Relaxed structures: Au4Sn2Bi3

Films of Au4Sn2Bi3 were cut with (001), (100) or (110) faces. Each has the bulk's composition, and bare surfaces. Indices refer to the conventional cell of the ordered crystal (C2/m). The in-plane lattice was held at the bulk's, and all atoms relaxed.

The (001) surface of Au4Sn2Bi3 (C2/m), 8.1 Å film, relaxed in r2SCAN:
9
Lattice="4.2352 0 0 -2.1176 6.6059 0 0 0 19.9432" pbc="T T F"
Bi 2.118 3.654 6.61
Au 0 2.025 7.428
Sn 2.118 0.675 8.599
Au 2.118 5.414 8.804
Bi 0 3.629 9.972
Au 2.118 1.843 11.139
Sn 2.118 6.582 11.344
Au 0 5.232 12.515
Bi 2.118 3.604 13.333

The (001) surface of Au4Sn2Bi3 (C2/m), 8.1 Å film, relaxed in PBEsol:
9
Lattice="4.2196 0 0 -2.1098 6.4443 0 0 0 19.9432" pbc="T T F"
Bi 2.11 3.547 6.592
Au 0 1.946 7.427
Sn 2.11 0.662 8.626
Au 2.11 5.284 8.767
Bi 0 3.54 9.972
Au 2.11 1.796 11.176
Sn 2.11 6.418 11.317
Au 0 5.134 12.516
Bi 2.11 3.533 13.351

The (100) surface of Au4Sn2Bi3 (C2/m), 11.8 Å film, relaxed in r2SCAN:
18
Lattice="4.2352 0 0 0 8.8629 0 0 0 23.067" pbc="T T F"
Sn 0 8.197 6.451
Bi 0 2.914 6.673
Au 2.118 0.964 7.472
Au 0 5.74 7.741
Au 2.118 3.741 8.505
Bi 2.118 7.364 8.977
Bi 0 0.923 10.246
Sn 0 4.492 10.327
Au 2.118 2.825 11.387
Au 0 7.107 11.68
Sn 2.118 5.44 12.74
Bi 2.118 0.146 12.821
Bi 0 2.567 14.09
Au 0 6.191 14.562
Au 2.118 4.192 15.326
Au 0 0.105 15.595
Bi 2.118 7.017 16.394
Sn 2.118 1.735 16.616

The (100) surface of Au4Sn2Bi3 (C2/m), 11.8 Å film, relaxed in PBEsol:
18
Lattice="4.2196 0 0 0 8.8256 0 0 0 23.067" pbc="T T F"
Sn 0 8.162 6.682
Bi 0 2.803 6.846
Au 2.11 0.916 7.749
Au 0 5.667 7.817
Au 2.11 3.733 8.616
Bi 2.11 7.209 9.22
Bi 0 0.983 10.132
Sn 0 4.442 10.395
Au 2.11 2.757 11.494
Au 0 7.133 11.573
Sn 2.11 5.448 12.672
Bi 2.11 0.081 12.935
Bi 0 2.681 13.847
Au 0 6.157 14.451
Au 0 0.149 15.318
Au 2.11 4.223 15.25
Bi 2.11 7.087 16.221
Sn 2.11 1.728 16.385

The (110) surface of Au4Sn2Bi3 (C2/m), 7.9 Å film, relaxed in r2SCAN:
18
Lattice="8.863 -0.0784 0 -2.6537 6.4093 0 0 0 19.8744" pbc="T T F"
Bi 3.035 0.358 6.499
Au 0.357 1.404 7.14
Sn 6.424 1.366 7.197
Bi 6.259 4.867 7.467
Au 0.196 4.221 7.699
Au 2.861 5.137 7.66
Bi 3.191 2.506 8.724
Au 6.149 2.667 9.679
Sn 0.07 2.152 9.779
Sn 3.524 6.255 10.096
Au 6.307 5.662 10.196
Bi 0.402 5.902 11.15
Au 0.733 3.27 12.215
Au 3.397 4.187 12.176
Bi 6.197 3.462 12.408
Sn -0.177 0.632 12.677
Au 5.89 0.594 12.734
Bi 3.212 1.641 13.375

The (110) surface of Au4Sn2Bi3 (C2/m), 7.9 Å film, relaxed in PBEsol:
18
Lattice="8.8256 -0.0032 0 -2.5894 6.267 0 0 0 19.8744" pbc="T T F"
Bi 3.029 0.371 6.547
Au 0.379 1.402 7.194
Sn 6.4 1.423 7.186
Bi 6.127 4.832 7.468
Au 2.769 5.069 7.66
Au 0.122 4.152 7.805
Bi 3.216 2.49 8.794
Au 6.126 2.705 9.679
Sn 0.057 2.118 9.831
Sn 3.592 6.162 10.043
Au 6.348 5.572 10.195
Bi 0.432 5.789 11.081
Au 3.526 4.128 12.069
Au 0.88 3.211 12.215
Bi 6.347 3.444 12.406
Sn -0.162 0.59 12.688
Au 5.858 0.611 12.681
Bi 3.209 1.642 13.327
